Relaxed structures from a DFT study of interstitial P in Y2O3 (Ia-3)

They can include metastable forms and reference structures, such as a clean host or a free molecule. Learned potentials proposed many of the starting structures, and made any amorphous part.

A periodic cell (O96PY64, charge +1), relaxed in r2SCAN:
161
Lattice="-10.6087 -10.6087 0 -10.6087 0 -10.6087 0 -10.6087 -10.6087" pbc="T T T"
O -12.077 -11.998 -20.209
O -14.866 -14.416 -19.859
O -17.266 -16.953 -19.755
Y -13.602 -15.91 -18.559
Y -12.964 -10.648 -18.627
Y -15.907 -13.25 -18.246
Y -10.58 -7.968 -18.171
O -17.262 -14.844 -17.413
O -14.554 -11.661 -17.409
O -16.866 -19.744 -17.327
O -14.881 -17.4 -17.287
O -11.704 -12.165 -17.321
O -9.162 -9.574 -17.347
O -19.571 -17.176 -17.116
O -12.211 -9.327 -17.053
O -14.412 -14.532 -16.98
Y -18.359 -18.745 -16.095
Y -10.679 -10.722 -16.024
Y -13.271 -18.229 -15.904
Y -15.869 -15.869 -15.902
Y -10.618 -15.916 -15.9
Y -18.516 -13.58 -15.905
Y -13.295 -12.939 -15.904
Y -15.911 -10.619 -15.902
Y -5.32 -10.64 -15.891
P -10.297 -7.917 -15.082
O -14.462 -19.852 -14.859
O -17.322 -17.249 -14.892
O -12.116 -14.557 -14.865
O -9.129 -11.954 -14.877
O -14.415 -9.25 -14.857
O -11.652 -17.421 -14.533
O -16.952 -14.415 -14.522
O -14.883 -12.107 -14.521
O -6.837 -9.493 -14.476
O -11.604 -7.042 -14.458
O -14.521 -16.966 -14.407
O -19.826 -14.866 -14.441
O -9.231 -14.86 -14.408
O -12.019 -11.716 -14.443
O -10.335 -9.351 -14.256
Y -15.917 -18.558 -13.602
Y -10.631 -13.274 -13.6
Y -18.238 -15.939 -13.267
Y -12.914 -15.926 -13.251
Y -2.993 -10.613 -13.253
Y -13.576 -10.619 -13.248
Y -8.339 -10.628 -13.234
Y -12.926 -5.295 -13.217
Y -10.604 -18.573 -12.919
Y -15.912 -13.267 -12.903
Y -5.313 -13.259 -12.912
Y -10.607 -7.931 -12.475
O -11.984 -20.183 -12.104
O -9.226 -16.963 -12.111
O -14.533 -14.879 -12.091
O -17.286 -11.661 -12.088
O -6.714 -11.628 -12.144
O -11.657 -14.422 -11.977
O -20.162 -12.116 -11.975
O -9.585 -12.093 -11.981
O -12.032 -9.601 -11.951
O -14.875 -9.124 -11.973
O -4.265 -9.118 -11.996
O -6.349 -6.804 -11.981
O -9.209 -6.278 -11.96
O -11.65 -3.814 -11.976
O -12.098 -17.301 -11.653
O -17.414 -14.55 -11.65
O -6.789 -14.528 -11.644
O -14.408 -11.996 -11.645
O -3.83 -11.986 -11.646
O -9.081 -9.238 -11.572
O -12.14 -6.647 -11.558
Y -7.957 -18.23 -10.616
Y -15.904 -15.911 -10.606
Y -10.611 -15.933 -10.609
Y -13.265 -13.618 -10.6
Y -18.552 -12.925 -10.602
Y -7.964 -12.911 -10.617
Y -21.202 -10.599 -10.603
Y -15.911 -10.626 -10.609
Y -5.319 -10.594 -10.622
Y -2.64 -8.304 -10.609
Y -13.26 -2.983 -10.606
Y -10.63 -10.656 -10.538
Y -13.304 -8.335 -10.545
Y -7.908 -7.579 -10.538
Y -10.597 -5.239 -10.526
O -9.139 -14.509 -9.609
O -17.398 -9.234 -9.566
O -14.422 -6.676 -9.554
O -3.803 -6.69 -9.558
O -12.117 -12.002 -9.527
O -6.787 -9.226 -9.544
O -9.096 -3.916 -9.521
O -6.355 -12.098 -9.252
O -9.559 -17.412 -9.244
O -14.865 -14.433 -9.217
O -16.942 -12.118 -9.222
O -11.649 -9.124 -9.183
O -1.03 -9.113 -9.227
O -9.57 -6.795 -9.19
O -11.981 -14.885 -9.1
O -9.226 -11.666 -9.093
O -14.535 -9.585 -9.093
O -3.941 -9.573 -9.143
O -6.666 -6.338 -9.084
O -11.993 -4.234 -9.087
O -9.221 -1.035 -9.097
Y -10.618 -13.26 -8.304
Y -5.294 -7.966 -8.295
Y -15.892 -7.947 -8.327
Y -10.598 -2.651 -8.295
Y -8.232 -15.848 -8.052
Y -18.197 -10.628 -7.962
Y -2.986 -5.312 -7.952
Y -12.926 -10.621 -7.91
Y -7.609 -10.606 -7.944
Y -8.29 -5.305 -7.91
Y -10.607 -7.963 -7.578
Y -5.296 -2.668 -7.598
O -14.538 -11.668 -6.758
O -9.226 -9.575 -6.781
O -11.995 -6.354 -6.787
O -6.672 -4.267 -6.767
O -9.527 -14.365 -6.7
O -11.656 -12.125 -6.66
O -6.338 -9.114 -6.671
O -4.255 -6.813 -6.679
O -1.359 -6.347 -6.746
O -9.561 -3.804 -6.662
O -6.789 -11.977 -6.354
O -12.105 -9.247 -6.311
O -9.112 -6.683 -6.316
O -3.799 -3.941 -6.337
O -6.794 -1.391 -6.341
Y -10.51 -15.803 -5.411
Y -2.698 -7.687 -5.371
Y -13.257 -12.941 -5.285
Y -10.598 -10.623 -5.287
Y -7.947 -8.307 -5.289
Y -5.289 -5.31 -5.286
Y -7.955 -2.998 -5.286
O -6.773 -6.686 -4.253
O -1.461 -4.006 -4.263
O -9.103 -11.994 -4.248
O -9.56 -9.128 -3.92
O -6.337 -3.817 -3.915
O -4.263 -1.503 -3.912
O -11.985 -11.69 -3.793
O -6.675 -9.568 -3.798
O -3.858 -6.378 -3.822
Y -10.587 -13.267 -2.98
Y -5.292 -7.969 -2.987
Y -8.29 -10.614 -2.643
Y -7.611 -5.309 -2.648
O -3.909 -4.262 -1.52
O -6.335 -6.793 -1.385
O -9.105 -9.236 -1.048
Y -5.292 -5.308 -0.014

A periodic cell (O96PY64, charge +3), relaxed in r2SCAN:
161
Lattice="-10.6087 -10.6087 0 -10.6087 0 -10.6087 0 -10.6087 -10.6087" pbc="T T T"
Y -15.927 -15.929 -21.212
P -20.261 -20.261 -20.261
O -12.203 -12.107 -20.129
O -14.913 -14.464 -19.805
O -17.3 -16.948 -19.703
Y -13.608 -15.929 -18.521
Y -12.911 -10.665 -18.519
Y -15.897 -13.251 -18.199
Y -10.497 -7.906 -18.145
O -17.27 -14.857 -17.398
O -14.499 -11.635 -17.399
O -16.949 -19.703 -17.301
O -14.857 -17.397 -17.27
O -11.626 -12.095 -17.273
O -9.191 -9.602 -17.311
O -12.063 -9.207 -17.06
O -19.703 -17.3 -16.949
O -14.401 -14.519 -16.935
Y -15.93 -21.211 -15.927
Y -13.251 -18.198 -15.898
Y -15.895 -15.894 -15.896
Y -10.588 -15.9 -15.883
Y -18.52 -13.608 -15.93
Y -13.244 -12.916 -15.871
Y -15.882 -10.588 -15.901
Y -10.59 -10.599 -15.862
Y -7.939 -8.294 -15.855
O -14.465 -19.804 -14.914
O -17.397 -17.269 -14.857
O -14.383 -9.217 -14.868
O -12.083 -14.523 -14.847
O -9.098 -11.968 -14.838
O -11.635 -17.398 -14.5
O -19.805 -14.913 -14.465
O -16.934 -14.4 -14.52
O -14.847 -12.082 -14.524
O -9.553 -9.098 -14.497
O -11.642 -6.796 -14.536
O -14.519 -16.934 -14.401
O -9.217 -14.867 -14.384
O -11.968 -11.642 -14.396
O -6.671 -9.552 -14.412
Y -15.929 -18.52 -13.609
Y -10.584 -13.24 -13.573
Y -3.121 -10.574 -13.361
Y -18.198 -15.897 -13.252
Y -12.915 -5.306 -13.274
Y -12.917 -15.869 -13.245
Y -13.572 -10.584 -13.242
Y -8.275 -10.589 -13.224
Y -10.666 -18.518 -12.911
Y -5.307 -13.273 -12.915
Y -15.87 -13.243 -12.917
Y -10.583 -7.929 -12.894
O -12.108 -20.128 -12.204
O -9.208 -17.06 -12.063
O -14.524 -14.846 -12.084
O -20.129 -12.203 -12.108
O -17.272 -11.626 -12.097
O -6.617 -11.635 -12.081
O -11.958 -9.529 -12.079
O -9.209 -6.304 -12.074
O -11.642 -14.394 -11.969
O -9.53 -12.078 -11.958
O -14.837 -9.098 -11.969
O -4.29 -9.081 -11.989
O -6.334 -6.762 -11.971
O -11.641 -3.675 -11.964
O -12.096 -17.272 -11.627
O -17.398 -14.499 -11.636
O -6.797 -14.535 -11.642
O -14.395 -11.968 -11.643
O -3.675 -11.963 -11.642
O -9.085 -9.199 -11.622
O -12.08 -6.617 -11.637
Y -18.519 -12.911 -10.666
Y -2.723 -8.254 -10.69
Y -15.901 -15.882 -10.589
Y -10.599 -15.861 -10.591
Y -13.241 -13.571 -10.585
Y -7.929 -12.893 -10.584
Y -15.861 -10.59 -10.6
Y -10.581 -10.581 -10.582
Y -5.269 -10.609 -10.579
Y -13.224 -8.275 -10.591
Y -7.926 -7.588 -10.584
Y -10.579 -5.269 -10.61
Y -13.36 -3.121 -10.575
Y -7.907 -18.144 -10.497
O -9.098 -14.496 -9.554
O -17.31 -9.19 -9.602
O -14.411 -6.67 -9.553
O -3.791 -6.66 -9.577
O -12.078 -11.957 -9.531
O -0.634 -9.432 -9.462
O -6.728 -9.213 -9.544
O -9.136 -3.774 -9.518
O -9.461 -0.634 -9.433
O -9.602 -17.309 -9.191
O -14.868 -14.383 -9.218
O -17.06 -12.063 -9.209
O -6.304 -12.073 -9.21
O -11.621 -9.084 -9.2
O -9.544 -6.728 -9.214
O -11.969 -14.836 -9.099
O -9.2 -11.621 -9.086
O -14.496 -9.553 -9.099
O -3.774 -9.517 -9.136
O -6.659 -6.32 -9.082
O -11.988 -4.29 -9.082
Y -10.59 -13.223 -8.275
Y -15.854 -7.939 -8.295
Y -5.272 -7.927 -8.284
Y -10.689 -2.723 -8.255
Y -2.976 -5.274 -7.951
Y -8.294 -15.854 -7.94
Y -12.893 -10.583 -7.93
Y -7.589 -10.582 -7.927
Y -18.144 -10.496 -7.907
Y -8.284 -5.272 -7.929
Y -10.583 -7.926 -7.589
Y -5.319 -2.637 -7.609
O -14.536 -11.641 -6.797
O -1.345 -6.351 -6.818
O -11.97 -6.333 -6.763
O -6.68 -4.232 -6.769
O -9.552 -14.41 -6.671
O -9.214 -9.543 -6.729
O -6.321 -9.081 -6.66
O -4.233 -6.768 -6.681
O -9.577 -3.791 -6.661
O -11.636 -12.079 -6.618
O -6.817 -1.345 -6.352
O -6.763 -11.97 -6.335
O -12.074 -9.208 -6.304
O -9.082 -6.659 -6.321
O -3.809 -3.902 -6.344
Y -10.603 -15.926 -5.321
Y -13.274 -12.914 -5.308
Y -10.609 -10.579 -5.27
Y -7.928 -8.283 -5.272
Y -2.638 -7.608 -5.32
Y -5.293 -5.293 -5.294
Y -7.95 -2.976 -5.275
O -9.081 -11.988 -4.291
O -1.492 -3.943 -4.289
O -6.768 -6.68 -4.234
O -6.343 -3.809 -3.903
O -4.288 -1.491 -3.944
O -6.66 -9.576 -3.792
O -9.518 -9.135 -3.775
O -3.902 -6.343 -3.81
O -11.963 -11.641 -3.675
Y -10.575 -13.359 -3.122
Y -5.274 -7.95 -2.977
Y -8.254 -10.689 -2.724
Y -7.608 -5.319 -2.638
O -3.943 -4.288 -1.492
O -6.352 -6.816 -1.346
O -9.432 -9.461 -0.634
Y -0.631 -0.63 -0.631

A periodic cell (O96PY64, charge +5), relaxed in r2SCAN:
161
Lattice="-10.6087 -10.6087 0 -10.6087 0 -10.6087 0 -10.6087 -10.6087" pbc="T T T"
O -12.146 -11.988 -20.156
O -14.91 -14.436 -19.846
O -17.305 -16.953 -19.733
Y -13.638 -15.913 -18.567
Y -12.974 -10.608 -18.594
Y -15.929 -13.286 -18.21
Y -10.63 -7.94 -18.227
O -17.306 -14.873 -17.401
O -14.563 -11.669 -17.401
O -16.912 -19.714 -17.321
O -14.91 -17.39 -17.289
O -11.718 -12.181 -17.256
O -9.166 -9.521 -17.311
O -19.729 -17.282 -16.959
O -14.429 -14.537 -16.952
O -12.041 -9.312 -16.929
Y -10.51 -10.759 -16.218
Y -18.383 -18.779 -16.088
Y -13.379 -12.971 -15.966
Y -13.302 -18.232 -15.913
Y -15.928 -15.892 -15.901
Y -18.597 -13.592 -15.909
O -14.493 -19.835 -14.86
O -17.409 -17.253 -14.87
O -12.099 -14.466 -14.865
O -14.488 -9.234 -14.91
O -9.146 -12.031 -14.804
O -14.907 -12.125 -14.552
O -11.69 -17.383 -14.549
O -9.217 -14.971 -14.461
O -16.969 -14.398 -14.532
O -6.848 -9.482 -14.471
O -11.582 -6.81 -14.543
O -14.557 -16.945 -14.404
O -19.862 -14.871 -14.424
O -11.99 -11.467 -14.197
O -10.285 -9.658 -14.143
Y -10.573 -13.541 -13.679
Y -15.923 -18.523 -13.591
Y -18.214 -15.853 -13.26
Y -14.023 -10.608 -13.263
P -11.118 -10.607 -13.265
Y -8.164 -10.609 -13.263
Y -3.02 -10.609 -13.263
Y -12.951 -5.279 -13.282
Y -12.95 -15.938 -13.245
Y -10.634 -18.572 -12.932
Y -15.968 -13.297 -12.879
Y -5.314 -13.303 -12.935
Y -10.573 -7.676 -12.848
O -10.29 -11.558 -12.384
O -11.99 -9.745 -12.336
O -12.025 -20.168 -12.096
O -9.253 -16.955 -12.101
O -14.515 -14.844 -12.086
O -6.849 -11.736 -12.054
O -17.31 -11.64 -12.093
O -9.216 -6.246 -12.065
O -11.581 -14.407 -11.983
O -20.203 -12.106 -11.967
O -14.907 -9.092 -11.975
O -4.316 -9.12 -11.99
O -6.358 -6.764 -11.992
O -11.691 -3.834 -11.978
O -12.132 -17.282 -11.656
O -6.8 -14.573 -11.656
O -3.884 -11.991 -11.666
O -9.146 -9.187 -11.722
O -12.099 -6.751 -11.661
O -17.417 -14.518 -11.627
O -14.487 -11.982 -11.617
Y -7.988 -18.234 -10.618
Y -10.624 -15.955 -10.59
Y -15.901 -15.896 -10.594
Y -13.252 -13.576 -10.605
Y -18.605 -12.911 -10.604
Y -15.991 -10.62 -10.553
Y -5.304 -10.586 -10.598
Y -0.034 -10.602 -10.612
Y -2.674 -8.292 -10.615
Y -13.379 -8.246 -10.561
Y -7.928 -7.57 -10.592
Y -10.636 -5.257 -10.553
Y -13.303 -2.986 -10.613
Y -7.772 -13.048 -10.437
Y -10.509 -10.459 -10.309
O -9.121 -14.544 -9.567
O -12.041 -11.906 -9.598
O -6.836 -9.236 -9.59
O -14.429 -6.68 -9.574
O -3.824 -6.675 -9.561
O -9.151 -3.92 -9.552
O -17.439 -9.227 -9.544
O -11.717 -9.036 -9.271
O -9.577 -17.416 -9.218
O -14.854 -14.393 -9.233
O -16.995 -12.106 -9.211
O -6.303 -12.111 -9.204
O -9.166 -11.697 -9.216
O -1.082 -9.113 -9.21
O -9.585 -6.811 -9.241
O -11.992 -14.841 -9.118
O -3.964 -9.573 -9.12
O -14.563 -9.548 -9.125
O -6.69 -6.336 -9.115
O -12.031 -4.262 -9.112
O -9.277 -1.024 -9.052
Y -10.63 -13.277 -8.299
Y -15.929 -7.932 -8.316
Y -5.313 -7.936 -8.302
Y -10.642 -2.681 -8.318
Y -8.306 -15.913 -7.959
Y -18.214 -10.631 -7.973
Y -8.31 -5.304 -7.959
Y -2.994 -5.304 -7.958
Y -12.973 -10.609 -7.933
Y -7.605 -10.586 -7.944
Y -10.642 -7.928 -7.6
Y -5.313 -2.672 -7.615
O -9.277 -9.585 -6.867
O -14.572 -11.644 -6.797
O -1.383 -6.377 -6.799
O -12.031 -6.346 -6.806
O -6.69 -4.273 -6.802
O -9.577 -14.41 -6.699
O -11.691 -12.105 -6.707
O -6.386 -9.111 -6.706
O -4.246 -6.824 -6.684
O -9.585 -3.798 -6.676
O -6.83 -11.99 -6.373
O -12.146 -9.229 -6.371
O -9.151 -6.689 -6.365
O -3.824 -3.933 -6.356
O -6.836 -1.372 -6.328
Y -5.383 -10.597 -5.364
Y -10.635 -5.352 -5.364
Y -10.625 -15.872 -5.328
Y -13.283 -12.925 -5.303
Y -10.643 -10.616 -5.306
Y -7.996 -8.306 -5.313
Y -2.643 -7.641 -5.312
Y -5.293 -5.321 -5.323
Y -7.928 -3.039 -5.325
Y -5.304 -0.023 -5.319
O -9.152 -11.986 -4.261
O -6.808 -6.7 -4.29
O -1.523 -3.935 -4.262
O -9.594 -9.111 -3.951
O -6.358 -3.845 -3.926
O -4.316 -1.489 -3.928
O -12.025 -11.657 -3.821
O -6.701 -9.577 -3.825
O -3.906 -6.373 -3.831
Y -10.635 -13.254 -2.985
Y -5.359 -7.92 -3.038
Y -8.331 -10.609 -2.654
Y -7.606 -5.364 -2.658
O -3.948 -4.273 -1.514
O -6.36 -6.82 -1.386
O -9.152 -9.231 -1.048
Y -5.319 -5.326 -0.016

A periodic cell (O96PY64, charge -2, atomic moments summing to 0.7 μB), relaxed in r2SCAN:
161
Lattice="-10.6087 -10.6087 0 -10.6087 0 -10.6087 0 -10.6087 -10.6087" pbc="T T T"
O -12.096 -12.001 -20.19
O -14.849 -14.443 -19.862
O -17.29 -16.95 -19.744
Y -13.646 -15.893 -18.571
Y -12.883 -10.615 -18.573
Y -15.846 -13.315 -18.209
Y -10.594 -7.96 -18.222
O -17.291 -14.848 -17.402
O -14.497 -11.643 -17.419
O -9.279 -9.586 -17.411
O -17.143 -19.691 -17.321
O -14.984 -17.179 -17.334
O -11.623 -12.111 -17.298
O -19.728 -17.29 -16.962
O -12.099 -9.238 -16.958
O -14.396 -14.481 -16.939
Y -13.406 -18.304 -16.028
Y -21.203 -15.917 -15.925
Y -15.918 -15.871 -15.884
Y -10.625 -15.93 -15.878
Y -18.564 -13.574 -15.93
Y -13.218 -12.912 -15.908
Y -15.856 -10.634 -15.892
Y -10.591 -10.611 -15.908
Y -7.965 -8.29 -15.896
O -9.096 -11.985 -14.861
O -14.386 -9.246 -14.885
O -17.412 -17.268 -14.85
O -12.081 -14.521 -14.848
O -14.385 -19.801 -14.682
O -11.628 -17.386 -14.51
O -16.983 -14.377 -14.516
O -14.832 -12.117 -14.532
O -9.572 -9.129 -14.522
O -11.642 -6.825 -14.548
O -14.549 -16.936 -14.419
O -19.829 -14.891 -14.426
O -9.214 -14.86 -14.411
O -11.96 -11.655 -14.417
O -6.659 -9.525 -14.435
Y -15.906 -18.56 -13.577
Y -10.582 -13.242 -13.573
Y -18.212 -15.911 -13.254
Y -12.9 -15.931 -13.268
Y -8.271 -10.595 -13.262
Y -2.99 -10.616 -13.253
Y -12.924 -5.331 -13.275
Y -13.568 -10.624 -13.246
Y -5.287 -13.268 -12.967
Y -10.589 -18.551 -12.939
Y -15.885 -13.276 -12.912
Y -10.598 -7.968 -12.906
O -17.299 -11.695 -12.152
O -11.955 -20.169 -12.113
O -9.212 -16.954 -12.094
O -14.506 -14.874 -12.088
O -6.649 -11.666 -12.139
O -11.953 -9.578 -12.085
O -14.907 -9.158 -12.085
O -9.213 -6.348 -12.104
O -11.631 -14.413 -11.969
O -20.176 -12.121 -11.989
O -9.553 -12.059 -11.966
O -6.339 -6.786 -11.959
O -11.653 -3.829 -11.995
O -4.224 -9.093 -11.943
O -6.782 -14.569 -11.699
O -14.399 -12.004 -11.67
O -3.78 -12.019 -11.682
O -12.092 -6.676 -11.688
O -12.071 -17.289 -11.639
O -17.385 -14.542 -11.638
O -9.083 -9.207 -11.642
Y -7.924 -12.953 -10.662
Y -5.219 -10.622 -10.685
Y -13.33 -8.298 -10.682
Y -7.918 -18.232 -10.583
Y -15.882 -15.896 -10.612
Y -10.584 -15.889 -10.584
Y -13.205 -13.553 -10.573
Y -18.56 -12.927 -10.617
Y -21.2 -10.617 -10.629
Y -15.934 -10.623 -10.647
Y -2.603 -8.298 -10.61
Y -7.937 -7.617 -10.584
Y -15.916 -5.346 -10.602
Y -10.604 -5.303 -10.637
Y -13.254 -3.019 -10.626
Y -10.561 -10.499 -10.452
O -6.653 -9.222 -9.659
O -9.089 -14.536 -9.562
O -17.395 -9.257 -9.572
O -14.413 -6.699 -9.572
O -3.772 -6.678 -9.572
O -9.104 -3.926 -9.574
O -12.023 -11.932 -9.536
O -6.185 -12.2 -9.33
O -16.973 -12.127 -9.259
O -14.517 -9.673 -9.336
O -11.825 -8.919 -9.262
O -9.558 -6.738 -9.26
O -9.559 -17.414 -9.23
O -14.834 -14.423 -9.236
O -9.025 -11.726 -9.175
O -1.01 -9.128 -9.237
O -11.946 -14.82 -9.074
O -3.884 -9.586 -9.119
O -6.656 -6.346 -9.095
O -11.972 -4.27 -9.135
O -9.242 -1.056 -9.129
Y -5.242 -7.943 -8.336
Y -10.6 -2.671 -8.31
Y -10.582 -13.149 -8.221
Y -15.771 -8.09 -8.188
Y -7.204 -10.7 -8.07
Y -8.271 -15.917 -7.963
Y -18.242 -10.61 -7.957
Y -8.303 -5.308 -7.957
Y -2.962 -5.29 -7.961
Y -13.011 -10.446 -7.815
Y -10.769 -7.781 -7.71
Y -5.323 -2.671 -7.633
P -9.587 -10.137 -7.512
O -14.534 -11.836 -6.843
O -1.368 -6.355 -6.804
O -12.058 -6.253 -6.766
O -6.699 -4.287 -6.793
O -9.556 -14.414 -6.672
O -14.446 -9.147 -6.748
O -6.307 -9.129 -6.708
O -4.24 -6.825 -6.697
O -9.554 -3.823 -6.68
O -11.784 -12.188 -6.569
O -9.148 -6.735 -6.378
O -6.786 -1.367 -6.38
O -6.668 -12.032 -6.342
O -3.837 -4.015 -6.34
O -11.87 -9.113 -6.18
Y -15.748 -10.44 -5.475
Y -13.338 -13.001 -5.285
Y -7.951 -8.333 -5.349
Y -2.636 -7.623 -5.317
Y -5.322 -5.347 -5.338
Y -7.932 -2.975 -5.313
Y -10.732 -10.689 -5.176
O -6.839 -6.734 -4.307
O -1.492 -3.979 -4.255
O -9.124 -12.016 -4.22
O -9.527 -9.135 -3.966
O -6.329 -3.849 -3.952
O -6.675 -9.593 -3.853
O -4.28 -1.449 -3.948
O -3.939 -6.372 -3.827
O -12.02 -11.747 -3.724
Y -10.602 -13.312 -2.984
Y -5.312 -7.985 -3.034
Y -8.292 -10.625 -2.666
Y -7.607 -5.329 -2.667
O -3.92 -4.276 -1.514
O -6.332 -6.825 -1.407
O -9.09 -9.242 -1.059

A periodic cell (O96PY64, atomic moments summing to 0.8 μB), relaxed in r2SCAN:
161
Lattice="-10.6087 -10.6087 0 -10.6087 0 -10.6087 0 -10.6087 -10.6087" pbc="T T T"
O -12.069 -12.008 -20.234
O -14.87 -14.419 -19.859
O -17.278 -16.954 -19.779
Y -12.966 -10.654 -18.661
Y -13.611 -15.909 -18.574
Y -10.608 -7.957 -18.254
Y -15.914 -13.26 -18.245
O -17.271 -14.853 -17.429
O -14.555 -11.668 -17.429
O -9.254 -9.567 -17.405
O -16.948 -19.726 -17.306
O -14.877 -17.406 -17.304
O -11.679 -12.126 -17.315
O -19.549 -17.237 -17.174
O -12.276 -9.287 -17.173
O -14.418 -14.537 -16.97
Y -21.113 -15.917 -15.961
Y -10.711 -10.612 -15.97
Y -7.908 -8.236 -15.973
Y -13.26 -18.219 -15.928
Y -15.911 -15.906 -15.929
Y -18.544 -13.604 -15.926
Y -13.283 -12.918 -15.927
P -10.597 -7.966 -15.063
O -14.41 -19.84 -14.888
O -17.386 -17.284 -14.873
O -12.108 -14.531 -14.893
O -9.143 -11.99 -14.892
O -14.438 -9.238 -14.871
O -11.652 -17.403 -14.558
O -16.948 -14.424 -14.538
O -14.878 -12.098 -14.539
O -9.43 -9.236 -14.525
O -11.781 -6.682 -14.501
O -14.53 -16.955 -14.439
O -19.818 -14.87 -14.431
O -9.238 -14.867 -14.434
O -12.006 -11.65 -14.434
O -6.662 -9.57 -14.429
Y -15.904 -18.57 -13.617
Y -10.618 -13.256 -13.626
Y -18.221 -15.922 -13.261
Y -12.919 -15.908 -13.284
Y -8.272 -10.656 -13.259
Y -13.603 -10.6 -13.262
Y -2.991 -10.613 -13.28
Y -12.946 -5.255 -13.257
Y -10.608 -18.565 -12.947
Y -15.912 -13.261 -12.919
Y -5.305 -13.261 -12.934
Y -10.616 -7.948 -12.539
O -11.984 -20.174 -12.139
O -9.233 -16.957 -12.139
O -14.537 -14.874 -12.111
O -6.676 -11.669 -12.118
O -17.288 -11.649 -12.112
O -11.667 -14.408 -12.008
O -20.157 -12.113 -12.008
O -9.564 -12.108 -11.995
O -12.009 -9.6 -12.018
O -14.882 -9.111 -11.987
O -4.257 -9.121 -12.011
O -6.336 -6.803 -11.987
O -9.21 -6.306 -12.016
O -11.654 -3.801 -11.994
O -12.11 -17.288 -11.69
O -17.404 -14.537 -11.657
O -6.797 -14.538 -11.661
O -14.42 -11.985 -11.657
O -3.813 -11.983 -11.66
O -9.093 -9.253 -11.588
O -12.129 -6.653 -11.577
Y -7.966 -18.227 -10.639
Y -15.904 -15.908 -10.613
Y -10.618 -15.916 -10.642
Y -13.268 -13.609 -10.617
Y -18.557 -12.914 -10.618
Y -7.956 -12.921 -10.621
Y -10.614 -10.664 -10.57
Y -15.921 -10.614 -10.614
Y -5.313 -10.602 -10.636
Y -13.306 -8.32 -10.569
Y -2.643 -8.294 -10.639
Y -7.914 -7.592 -10.572
Y -10.603 -5.245 -10.566
Y -13.262 -2.991 -10.621
O -9.148 -14.512 -9.625
O -12.113 -12.001 -9.556
O -17.416 -9.232 -9.576
O -6.787 -9.229 -9.563
O -14.433 -6.683 -9.562
O -3.8 -6.682 -9.574
O -9.102 -3.912 -9.555
O -9.58 -17.407 -9.298
O -6.348 -12.102 -9.251
O -1.029 -9.115 -9.298
O -14.868 -14.424 -9.233
O -16.956 -12.1 -9.235
O -3.94 -9.568 -9.171
O -11.65 -9.121 -9.229
O -9.567 -6.791 -9.229
O -11.991 -14.881 -9.13
O -9.227 -11.673 -9.104
O -14.55 -9.566 -9.103
O -6.667 -6.348 -9.104
O -11.99 -4.238 -9.102
O -9.224 -1.033 -9.132
Y -10.619 -13.278 -8.307
Y -5.282 -7.966 -8.311
Y -15.934 -7.947 -8.313
Y -10.598 -2.635 -8.308
Y -8.252 -15.867 -8.052
Y -18.23 -10.607 -7.96
Y -12.92 -10.614 -7.951
Y -7.607 -10.612 -7.966
Y -8.296 -5.299 -7.95
Y -2.984 -5.309 -7.958
Y -10.609 -7.956 -7.62
Y -5.303 -2.653 -7.62
O -14.532 -11.658 -6.803
O -9.226 -9.566 -6.817
O -11.992 -6.347 -6.817
O -1.352 -6.347 -6.789
O -6.683 -4.257 -6.803
O -9.54 -14.399 -6.704
O -11.65 -12.102 -6.692
O -6.341 -9.115 -6.695
O -4.264 -6.799 -6.695
O -9.566 -3.81 -6.692
O -6.8 -11.985 -6.362
O -12.1 -9.232 -6.355
O -9.117 -6.681 -6.355
O -3.811 -3.931 -6.355
O -6.795 -1.375 -6.356
Y -2.689 -7.676 -5.356
Y -13.248 -12.928 -5.316
Y -15.909 -10.612 -5.309
Y -10.602 -10.61 -5.319
Y -5.305 -10.615 -5.32
Y -7.957 -8.302 -5.319
Y -10.614 -5.302 -5.319
Y -5.305 -5.304 -5.309
Y -7.967 -2.987 -5.316
O -9.109 -11.991 -4.284
O -6.806 -6.682 -4.28
O -1.464 -3.925 -4.283
O -9.565 -9.118 -3.949
O -6.354 -3.803 -3.938
O -4.252 -1.503 -3.939
O -11.978 -11.655 -3.825
O -6.686 -9.566 -3.83
O -3.944 -6.343 -3.819
Y -10.598 -13.265 -3.017
Y -5.312 -7.952 -3.008
Y -8.297 -10.614 -2.675
Y -7.617 -5.301 -2.671
O -3.935 -4.242 -1.508
O -6.351 -6.792 -1.402
O -9.107 -9.233 -1.081
Y -10.598 -10.605 -0.034
Y -5.297 -5.309 -0.027
